MnNbVO6 (P1)

This crystal was derived from CuV2O6 (P-1) by replacing 50% of the V by Nb in an ordered pattern, then replacing Cu by Mn.

How was it computed?
The geometry is from PBEsol (our DFT code, 420 eV cutoff). Values from the hybrid HSE06 (our DFT code) and the machine-learned potential SevenNet-l3i5 follow a separate relaxation.

Computing times, on virtual CPUs of a shared Intel Xeon server
Method | k-points | One run
PBEsol (our DFT code) | 9×7×5 | 5.4 min on 6 CPUs
r2SCAN (VASP) | 9×7×5 | not given
HSE06 (our DFT code) | 9×7×5 | 3.7 min on 16 CPUs
SevenNet-l3i5 | n/a | 1 s on 1 CPU
PBEsol+DMFT (w2dynamics) | 10×8×6 | not given
One run is the wall time to compute the 9-atom cell from scratch, at fixed geometry with those k-points, plus any analysis of its bands, orbitals and charges, which differs between methods. DMFT's k-points and times are for primitive cells, which can have fewer atoms, and one run covers its bands and all the iterations of its loop.

The relaxed crystal lies within 0.1 Å of the higher symmetry Cm. In a test of crystals so near a higher symmetry, about one in twenty had stopped over 1 meV per atom short of its minimum. The formation energy's elemental references include antiferromagnetic fcc Mn. Bulk MnNbVO6 was computed with parallel spins. At its relaxed geometry under PBEsol, the lower of two antiparallel starts ends within 15 meV per magnetic atom, so the true order is left open.

Where are the atoms?
The crystal is triclinic (P1). Its primitive cell in POSCAR format:
MnNbVO6
1.0
3.6105 0.1741 -0.1878
1.5836 5.0271 -0.1988
0.2759 1.3694 6.9126
O Nb V Mn
6 1 1 1
Direct
0.0848 0.8308 0.7755
0.904 0.1943 0.2273
0.386 0.2363 0.8945
0.6206 0.7528 0.1189
0.2365 0.5264 0.3811
0.7677 0.4667 0.5971
0.2455 0.5115 0.6882
0.7546 0.4894 0.3066
0.0004 0.9918 0.0107

What is known of its stability?
At 0 K, PBEsol finds a vibration that is very soft or unstable.

What does the calculation predict?
Band gap (eV): PBEsol gives 0.56, HSE06 gives 2.81
Formation energy (eV/atom): PBEsol gives −2.262, HSE06 gives −2.454
Spin moment per atom (μB): PBEsol gives 0.56, HSE06 gives 0.56
Volume per atom (Å³): PBEsol gives 13.82, HSE06 gives 14.55, SevenNet-l3i5 gives 14.89

In PBEsol the valence edge is mainly Mn d and O p; the conduction edge is mainly V d. BEEF-vdW in the program VASP has no result, as its relaxation didn't settle in 14 steps. Dynamical mean-field theory (PBEsol+DMFT in w2dynamics; U = 6.8 eV and J = 0.76 eV on Mn d; U = 5.8 eV and J = 0.64 eV on V d; a static U of 8 eV on O p) describes the paramagnet at 600 K. Such results depend on U and J, and a gap is typically 0.6 eV off. The paramagnet is an insulator, whose states are 61% V and Mn d just below the gap and 81% just above. It has a gap of about 1.9 eV and unscreened d moments of up to 4.7 μB.